Relaxed structures: Pd3Sn

In Pd3Sn, one Sn atom in 8 was replaced by Ca or Rh. All runs used one cell of 32 atoms, in which the atoms and the lattice relaxed.

Ca substituting for Sn in Pd3Sn (Pm-3m), 1 in 8, relaxed in r2SCAN (VASP):
{"group": "Pm-3m", "cell": {"a": 8.039}, "sites": [["Ca", "1a", 0, 0, 0], ["Pd", "12i", 0, 0.2549, 0.2549], ["Pd", "12j", 0.2514, 0.2514, 0.5], ["Sn", "1b", 0.5, 0.5, 0.5], ["Sn", "3c", 0, 0.5, 0.5], ["Sn", "3d", 0, 0, 0.5]]}

Ca substituting for Sn in Pd3Sn (Pm-3m), 1 in 8, relaxed in PBEsol (VASP):
{"group": "Pm-3m", "cell": {"a": 7.97}, "sites": [["Ca", "1a", 0, 0, 0], ["Pd", "12i", 0, 0.2543, 0.2543], ["Pd", "12j", 0.2512, 0.2512, 0.5], ["Sn", "1b", 0.5, 0.5, 0.5], ["Sn", "3c", 0, 0.5, 0.5], ["Sn", "3d", 0, 0, 0.5]]}

Rh substituting for Sn in Pd3Sn (Pm-3m), 1 in 8, spin-polarized, relaxed in r2SCAN (VASP):
{"group": "Pm-3m", "cell": {"a": 7.986}, "sites": [["Pd", "12i", 0, 0.2486, 0.2486], ["Pd", "12j", 0.2497, 0.2497, 0.5], ["Rh", "1a", 0, 0, 0], ["Sn", "1b", 0.5, 0.5, 0.5], ["Sn", "3c", 0, 0.5, 0.5], ["Sn", "3d", 0, 0, 0.5]]}

Rh substituting for Sn in Pd3Sn (Pm-3m), 1 in 8, spin-polarized, relaxed in PBEsol (VASP):
{"group": "Pm-3m", "cell": {"a": 7.919}, "sites": [["Pd", "12i", 0, 0.2482, 0.2482], ["Pd", "12j", 0.2496, 0.2496, 0.5], ["Rh", "1a", 0, 0, 0], ["Sn", "1b", 0.5, 0.5, 0.5], ["Sn", "3c", 0, 0.5, 0.5], ["Sn", "3d", 0, 0, 0.5]]}
